Relaxed structures: Ir2Ni4GaSi

In Ir2Ni4GaSi, one Si atom in 4 was replaced by Ge, As or Sb. All runs used one cell of 32 atoms, in which the atoms and the lattice relaxed.

Ir2Ni4GaSi (P-4m2), spin-polarized, relaxed in PBEsol:
{"group": "P-4m2", "cell": {"a": 3.744, "c": 6.784}, "sites": [["Ga", "1b", 0.5, 0.5, 0], ["Ir", "2g", 0, 0.5, 0.7372], ["Ni", "1a", 0, 0, 0], ["Ni", "1c", 0.5, 0.5, 0.5], ["Ni", "2g", 0, 0.5, 0.2589], ["Si", "1d", 0, 0, 0.5]]}

Ge substituting for Si in Ir2Ni4GaSi (P-4m2), 1 in 4, spin-polarized, relaxed in PBEsol:
{"group": "I-4m2", "cell": {"a": 7.494, "c": 13.623}, "sites": [["Ga", "8h", 0.2487, 0.2513, 0.75], ["Ge", "2a", 0, 0, 0], ["Ir", "8i", 0, 0.2503, 0.6181], ["Ir", "8i", 0, 0.2548, 0.1213], ["Ni", "2c", 0, 0.5, 0.25], ["Ni", "2d", 0, 0.5, 0.75], ["Ni", "4e", 0, 0, 0.2503], ["Ni", "8g", 0.2495, 0.2495, 0], ["Ni", "8i", 0, 0.2485, 0.3796], ["Ni", "8i", 0, 0.2512, 0.8773], ["Si", "2b", 0, 0, 0.5], ["Si", "4f", 0, 0.5, 0.5002]]}

Ge substituting for Si in Ir2Ni4GaSi (P-4m2), 1 in 4, spin-polarized, relaxed in r2SCAN (doubtful):
{"group": "I-4m2", "cell": {"a": 7.564, "c": 13.541}, "sites": [["Ga", "8h", 0.2487, 0.2513, 0.75], ["Ge", "2a", 0, 0, 0], ["Ir", "8i", 0, 0.2503, 0.6174], ["Ir", "8i", 0, 0.2547, 0.1208], ["Ni", "2c", 0, 0.5, 0.25], ["Ni", "2d", 0, 0.5, 0.75], ["Ni", "4e", 0, 0, 0.2505], ["Ni", "8g", 0.2494, 0.2494, 0], ["Ni", "8i", 0, 0.2488, 0.3804], ["Ni", "8i", 0, 0.2514, 0.8774], ["Si", "2b", 0, 0, 0.5], ["Si", "4f", 0, 0.5, 0.5002]]}

As substituting for Si in Ir2Ni4GaSi (P-4m2), 1 in 4, spin-polarized, relaxed in PBEsol:
{"group": "I-4m2", "cell": {"a": 7.5, "c": 13.613}, "sites": [["As", "2a", 0, 0, 0], ["Ga", "8h", 0.2477, 0.2523, 0.25], ["Ir", "8i", 0, 0.2488, 0.6218], ["Ir", "8i", 0, 0.253, 0.1169], ["Ni", "2c", 0, 0.5, 0.25], ["Ni", "2d", 0, 0.5, 0.75], ["Ni", "4e", 0, 0, 0.2479], ["Ni", "8g", 0.2428, 0.2428, 0.5], ["Ni", "8i", 0, 0.2492, 0.3775], ["Ni", "8i", 0, 0.2539, 0.8785], ["Si", "2b", 0, 0, 0.5], ["Si", "4f", 0, 0.5, 0.502]]}

As substituting for Si in Ir2Ni4GaSi (P-4m2), 1 in 4, spin-polarized, relaxed in r2SCAN (doubtful):
{"group": "I-4m2", "cell": {"a": 7.559, "c": 13.567}, "sites": [["As", "2a", 0, 0, 0], ["Ga", "8h", 0.2471, 0.2529, 0.25], ["Ir", "8i", 0, 0.2496, 0.6208], ["Ir", "8i", 0, 0.2523, 0.1169], ["Ni", "2c", 0, 0.5, 0.25], ["Ni", "2d", 0, 0.5, 0.75], ["Ni", "4e", 0, 0, 0.2487], ["Ni", "8g", 0.2431, 0.2431, 0.5], ["Ni", "8i", 0, 0.2491, 0.3785], ["Ni", "8i", 0, 0.2541, 0.8782], ["Si", "2b", 0, 0, 0.5], ["Si", "4f", 0, 0.5, 0.5013]]}

Sb substituting for Si in Ir2Ni4GaSi (P-4m2), 1 in 4, spin-polarized, relaxed in PBEsol:
{"group": "I-4m2", "cell": {"a": 7.519, "c": 13.732}, "sites": [["Ga", "8h", 0.2473, 0.2527, 0.75], ["Ir", "8i", 0, 0.2499, 0.6182], ["Ir", "8i", 0, 0.2619, 0.1253], ["Ni", "2c", 0, 0.5, 0.25], ["Ni", "2d", 0, 0.5, 0.75], ["Ni", "4e", 0, 0, 0.2505], ["Ni", "8g", 0.2492, 0.2492, 0.5], ["Ni", "8i", 0, 0.2458, 0.3793], ["Ni", "8i", 0, 0.2556, 0.8738], ["Sb", "2a", 0, 0, 0], ["Si", "2b", 0, 0, 0.5], ["Si", "4f", 0, 0.5, 0.5004]]}

Sb substituting for Si in Ir2Ni4GaSi (P-4m2), 1 in 4, spin-polarized, relaxed in r2SCAN (doubtful):
{"group": "I-4m2", "cell": {"a": 7.587, "c": 13.662}, "sites": [["Ga", "8h", 0.2473, 0.2527, 0.75], ["Ir", "8i", 0, 0.2504, 0.6176], ["Ir", "8i", 0, 0.2619, 0.1249], ["Ni", "2c", 0, 0.5, 0.25], ["Ni", "2d", 0, 0.5, 0.75], ["Ni", "4e", 0, 0, 0.251], ["Ni", "8g", 0.2492, 0.2492, 0.5], ["Ni", "8i", 0, 0.2468, 0.3804], ["Ni", "8i", 0, 0.2555, 0.8734], ["Sb", "2a", 0, 0, 0], ["Si", "2b", 0, 0, 0.5], ["Si", "4f", 0, 0.5, 0.5006]]}
